Computed properties of AuAg2Sb3 (Amm2)

This crystal was derived from AuAg2In3 (Amm2; itself made from Ag by substitution) by replacing In by Sb.

How was it computed?
LDA: plane-wave DFT (VASP), gave the structure
PET-OMat-S: machine-learned potential, relaxed for itself

Computing times, on virtual CPUs of a shared server
Method | k-points | One run
LDA (VASP) | 11×8×11 | 5.1 min on 1 CPU
r2SCAN (VASP) | 11×8×11 | 2.7 min on 8 CPUs
PET-OMat-S | n/a | under 1 s on 1 CPU
One run is the wall time to compute the 6-atom cell from scratch, at fixed geometry with those k-points, plus any analysis of its bands, orbitals and charges, which differs between methods.

An atom moved by 1.0 Å as the cell relaxed, so its bonds may not be those that it was built with. The cell's proportions changed by 29% as it relaxed. A machine-learned potential finds that this structure, once disturbed, distorts and gains at least 70 meV per atom. The density of states is a broadened average over interpolated bands, and can be 20% or more from the value at the Fermi level itself.

Where are the atoms?
{"space_group": "Amm2 (No. 38)", "abc_angstrom": [4.048, 3.888, 16.612], "angles": [90, 90, 90], "sites": [["Ag", "2b", 0.5, 0, 0.715], ["Ag", "2b", 0.5, 0, 0.0866], ["Sb", "2a", 0, 0, 0.9039], ["Sb", "2a", 0, 0, 0.261], ["Sb", "2a", 0, 0, 0.5823], ["Au", "2b", 0.5, 0, 0.4513]]}

What does the calculation predict?
Method | Formation energy (eV/atom) | Volume per atom (Å³) | Density of states at E_F (states/eV per atom)
LDA | 0.158 | 21.78 | 0.44
PET-OMat-S | 0.147 | 23.62 | n/a

It has no band gap in LDA. Local-orbital PBE+D3(BJ) in the program CP2K has no result, as it relaxes the crystal to another structure.

What is known of its stability?
At 0 K, PET-OMat-S finds it unstable, with imaginary vibration at the zone centre (down to 29i cm⁻¹). In LDA it is unstable against its elements.